MgInAl10 (C2/m)

MgInAl10 was built from CdAl5 (P2/m; itself made from Al by substitution) by replacing Cd by In, then replacing 50% of the In by Mg in an ordered pattern.

Quantum ESPRESSO relaxed the cell in PBE, with GBRV 1.5 ultrasoft PBE pseudopotentials, cutoffs of 50 Ry for the orbitals and 400 Ry for the density, and Gaussian smearing of 0.1 eV. A copy was also relaxed with the machine-learned potential MACE-MPA-0.

Computing times, on virtual CPUs of a shared server
Method | k-points | One run
PBE (Quantum ESPRESSO) | 6×6×6 | 3.4 min on 8 CPUs
r2SCAN (VASP) | 6×6×6 | not given
MACE-MPA-0 | n/a | 1 s on 1 CPU
One run is the wall time to compute the 12-atom cell from scratch, at fixed geometry with those k-points, plus any analysis of its bands, orbitals and charges, which differs between methods.

The density of states is a broadened average over interpolated bands, and can be 20% or more from the value at the Fermi level itself.

The crystal is monoclinic (C2/m). Its primitive cell in extended XYZ format, in Å:
12
Lattice="0.0122 -2.9423 5.1359 -0.0122 -2.9423 -5.1359 7.0696 2.9423 -0.0684" pbc="T T T"
Al 2.45 0.025 1.657
Al 2.45 -2.968 1.657
Al 0 0 0
Al 0 -2.942 0
Al 4.62 -2.968 -1.725
Al 4.62 0.025 -1.725
Al 2.373 -4.413 -0.828
Al 2.365 -1.471 -0.853
Al 4.705 -1.471 0.785
Al 4.697 1.471 0.759
Mg -0.006 -1.471 -2.568
In 0.006 -1.471 2.568

At 0 K, MACE-MPA-0 finds no imaginary vibration in a supercell of 48 atoms. In PBE it is unstable against its elements.

Property | Method and value
Formation energy (eV/atom) | PBE gives 0.043, MACE-MPA-0 gives 0.050
Volume per atom (Å³) | PBE gives 17.81, MACE-MPA-0 gives 17.63
Bulk modulus (GPa) | MACE-MPA-0 gives 72
Density of states within 0.4 eV of E_F (states/eV per atom) | PBE gives 0.38

It has no band gap in PBE, and the states at the Fermi level are mainly Al p and Al s.